Hexagonal Zn2InFeO5 from first principles

The starting structure is that of Zn2InGaO5 (P63/mmc), with Ga replaced by Fe.

Method
VASP relaxed the atoms and the lattice in PBE+U, with PBE PAW potentials (O, Fe_pv, Zn, In_d), a 520 eV cutoff, Gaussian smearing of 0.05 eV, U = 5.3 eV on Fe d and 8×8×1 k-points along the computed cell's own vectors. r2SCAN was run once at that geometry, with no U, from the same starting spins. The spins are collinear and spin–orbit coupling is left out, so no moment has an orbital part. An atom's moment is the part within a sphere round it, so the atoms' moments needn't add up to the cell's. In a test, such moments on V to Ni lay typically 0.2 to 0.4 μB from measured ordered moments. In a test, a search of spin orders like the one below ended with antiparallel spins for three in four known antiferromagnets, and with parallel ones for seven in eight ferromagnets.

Computing times, on virtual CPUs of a shared server
Method | k-points | Work | Runs | Total CPU time
PBE+U (VASP) | 8×8×1 | 1 cell of 18 atoms, relaxed | 3 | 20 min
r2SCAN (VASP) | 8×8×1 | 1 cell of 18 atoms, fixed geometry | 1 | 56 min
A total includes any relaxation, mostly from another method's geometry, and further runs for band edges, spin states, other properties or references, whose cells and meshes can differ.

The PBE+U formation energy is against the pure elements, each relaxed by the same method but with no U on Fe. It includes the fitted corrections of Wang et al. (2021) that the Materials Project uses: −0.687 eV for each O and −2.256 eV for each Fe. In a test on known compounds, such values lay typically 0.05 eV per atom from measured enthalpies, and over 0.18 in one case of ten. It doesn't show whether the crystal is stable against other compounds.

Results
Property | Method and value
Net spin moment of the 18-atom cell | PBE+U gives 10.00 μB, r2SCAN gives 9.99 μB
Formation energy | PBE+U gives −1.796 eV/atom
Volume | PBE+U gives 12.45 Å³ per atom

In PBE+U the state given has parallel spins, and a gap at the computed k-points. Its spins started with sizes of 5 μB on Fe. The crystal was first relaxed from a start with parallel spins, and one other pattern of signs was then tried at that geometry. The first state is the one given. The other had antiparallel spins that cancel, and lay within 1 meV per atom of Fe of it, above or below. So small a difference leaves the true order open. The relaxation kept the symmetry of the atoms and their starting spins. Any distortions of under 0.02 Å were then averaged out.

Structure
The crystal is hexagonal, P63/mmc (No. 194), with a = 3.365 Å, c = 22.852 Å. These and the sites are of the conventional cell, and the computed one has 18 atoms.

Element | Site | Position | Spin moment in PBE+U (μB) | Spin moment in r2SCAN (μB)
O | 4f | 2/3, 1/3, 0.0474 | 0.01 | 0.01
O | 4e | 0, 0, 0.1608 | 0.10 | 0.13
O | 2d | 2/3, 1/3, 1/4 | 0.27 | 0.37
Fe | 2b | 0, 0, 1/4 | 4.32 | 4.14
Zn | 4f | 2/3, 1/3, 0.1344 | 0.01 | 0.01
In | 2a | 0, 0, 0 | 0.00 | 0.00